Crystal record: Mg2HgIn2Bi (Pm)

This crystal was derived from Mg2HgIn2Pb (Pm; itself made from Mg2Hg by substitution) by replacing Pb by Bi.

How was it computed?
PBEsol: plane-wave DFT (VASP), gave the structure
MACE-MPA-0: machine-learned potential, relaxed for itself

Computing times, on virtual CPUs of a shared server
Method | k-points | One run
PBEsol (VASP) | 5×8×4 | 3.1 min on 4 CPUs
r2SCAN (VASP) | 5×8×4 | 6.7 min on 8 CPUs
MACE-MPA-0 | n/a | under 1 s on 1 CPU
One run is the wall time to compute the 12-atom cell from scratch, at fixed geometry with those k-points, plus any analysis of its bands, orbitals and charges, which differs between methods.

The density of states is a broadened average over interpolated bands, and can be 20% or more from the value at the Fermi level itself.

What does the calculation predict?
Property | PBEsol | MACE-MPA-0
Formation energy (eV/atom) | −0.105 | −0.067
Volume per atom (Å³) | 24.41 | 25.68
Bulk modulus (GPa) | n/a | 34
Density of states within 0.4 eV of E_F (states/eV per atom) | 0.40 | n/a

It has no band gap in PBEsol. Local-orbital rev-vdW-DF2 in the program CP2K has no result, as it failed a test of convergence.

What is known of its stability?
At 0 K, MACE-MPA-0 finds a vibration that is very soft or unstable.

Where are the atoms?
The crystal is monoclinic (Pm). Its primitive cell in extended XYZ format, in Å:
12
Lattice="-0.4356 6.6288 0 0 0 4.4172 10.0103 -0.1012 0" pbc="T T T"
Mg 2.229 2.576 0
Mg 2.127 5.787 0
Mg 7.287 0.598 2.209
Mg 4.066 4.299 2.209
In 7.203 4.075 2.209
In 5.689 2.427 0
In 0.639 0.668 2.209
In 8.853 5.505 0
Hg 1.086 4.167 2.209
Hg 5.391 5.76 0
Bi 9.074 2.298 0
Bi 3.804 1.004 2.209